Relaxed structures: NbW3MoC5

In NbW3MoC5, every Mo atom was replaced by Ti, V or Ru. Each began in the structure of NbW3MoC5, and the atoms and the lattice relaxed within its symmetry.

NbW3TiC5 (P3m1), spin-polarized, relaxed in PBEsol:
{"group": "P3m1", "cell": {"a": 2.936, "c": 14.077}, "sites": [["C", "1c", "2/3", "1/3", 0.1052], ["C", "1c", "2/3", "1/3", 0.3018], ["C", "1c", "2/3", "1/3", 0.5001], ["C", "1c", "2/3", "1/3", 0.696], ["C", "1c", "2/3", "1/3", 0.8962], ["Nb", "1a", 0, 0, 0.9971], ["Ti", "1a", 0, 0, 0.7999], ["W", "1a", 0, 0, 0.2006], ["W", "1a", 0, 0, 0.4012], ["W", "1a", 0, 0, 0.602]]}

NbW3VC5 (P3m1), relaxed in PBEsol:
{"group": "P3m1", "cell": {"a": 2.908, "c": 13.995}, "sites": [["C", "1c", "2/3", "1/3", 0.1029], ["C", "1c", "2/3", "1/3", 0.3019], ["C", "1c", "2/3", "1/3", 0.5025], ["C", "1c", "2/3", "1/3", 0.7022], ["C", "1c", "2/3", "1/3", 0.8897], ["Nb", "1a", 0, 0, 0.9946], ["V", "1a", 0, 0, 0.7994], ["W", "1a", 0, 0, 0.1999], ["W", "1a", 0, 0, 0.4022], ["W", "1a", 0, 0, 0.6046]]}

NbW3RuC5 (P3m1), relaxed in PBEsol:
{"group": "P3m1", "cell": {"a": 2.912, "c": 14.09}, "sites": [["C", "1c", "2/3", "1/3", 0.1038], ["C", "1c", "2/3", "1/3", 0.3029], ["C", "1c", "2/3", "1/3", 0.5026], ["C", "1c", "2/3", "1/3", 0.6973], ["C", "1c", "2/3", "1/3", 0.888], ["Nb", "1a", 0, 0, 0.9988], ["Ru", "1a", 0, 0, 0.7991], ["W", "1a", 0, 0, 0.2018], ["W", "1a", 0, 0, 0.4023], ["W", "1a", 0, 0, 0.6033]]}
